Relaxed structures: CaSnO3

In CaSnO3, every Sn atom was replaced by V, Zr or Hf. Each began in the structure of CaSnO3, and the atoms and the lattice relaxed within its symmetry.

CaHfO3 (Pm-3m), unstable to distortion according to a learned potential, relaxed in revPBE (Quantum ESPRESSO):
{"group": "Pm-3m", "cell": {"a": 4.123}, "sites": [["Ca", "1b", 0.5, 0.5, 0.5], ["Hf", "1a", 0, 0, 0], ["O", "3d", 0, 0, 0.5]]}

CaHfO3 (Pm-3m), unstable to distortion according to a learned potential, relaxed in r2SCAN (VASP):
{"group": "Pm-3m", "cell": {"a": 4.068}, "sites": [["Ca", "1b", 0.5, 0.5, 0.5], ["Hf", "1a", 0, 0, 0], ["O", "3d", 0, 0, 0.5]]}

CaVO3 (Pm-3m), held on the lattice of CaSnO3, spin-polarized, relaxed in PBE (VASP):
{"group": "Pm-3m", "cell": {"a": 4.066}, "sites": [["Ca", "1b", 0.5, 0.5, 0.5], ["O", "3d", 0, 0, 0.5], ["V", "1a", 0, 0, 0]]}

CaVO3 (Pm-3m), held on the lattice of CaSnO3, spin-polarized, relaxed in r2SCAN (VASP):
{"group": "Pm-3m", "cell": {"a": 4.023}, "sites": [["Ca", "1b", 0.5, 0.5, 0.5], ["O", "3d", 0, 0, 0.5], ["V", "1a", 0, 0, 0]]}
